TaNb (R-3m)

TaNb was built from TiNb (R-3m; itself made from Ti by substitution) by replacing Ti by Ta.

How was it computed?
Structure relaxed by PBE in the program VASP. Relaxed separately: the machine-learned potential PET-OMAD-S.

Computing times, on virtual CPUs of a shared server
Method | k-points | One run
PBE (VASP) | 15×15×15 | 2.3 min on 1 CPU
r2SCAN (VASP) | 15×15×15 | 4.8 min on 2 CPUs
PET-OMAD-S | n/a | under 1 s on 1 CPU
One run is the wall time to compute the 2-atom cell from scratch, at fixed geometry with those k-points, plus any analysis of its bands, orbitals and charges, which differs between methods.

A machine-learned potential finds that this structure, once disturbed, distorts and gains at least 166 meV per atom. The density of states is a broadened average over interpolated bands, and can be 20% or more from the value at the Fermi level itself. The Fermi velocity is from interpolated bands, which at times puts it 10 to 20% too low.

Where are the atoms?
data_TaNb
_symmetry_space_group_name_H-M 'R-3m'
_symmetry_Int_Tables_number 166
_cell_length_a 2.916
_cell_length_b 2.916
_cell_length_c 15.26
_cell_angle_alpha 90
_cell_angle_beta 90
_cell_angle_gamma 120
loop_
_atom_site_label
_atom_site_fract_x
_atom_site_fract_y
_atom_site_fract_z
Ta1 0 0 0
Nb1 0 0 0.5

What is known of its stability?
At 0 K, PET-OMAD-S finds it unstable against strain. In PBE it is unstable against its elements.

What does the calculation predict?
Property | Method and value
Formation energy (eV/atom) | PBE gives 0.281, PET-OMAD-S gives 0.302
Volume per atom (Å³) | PBE gives 18.74, PET-OMAD-S gives 18.16
Density of states at E_F (states/eV per atom) | PBE gives 1.38
Mean Fermi velocity (10⁵ m/s) | PBE gives 4.7

It has no band gap in PBE, and the states at the Fermi level are mainly Nb d and Ta d.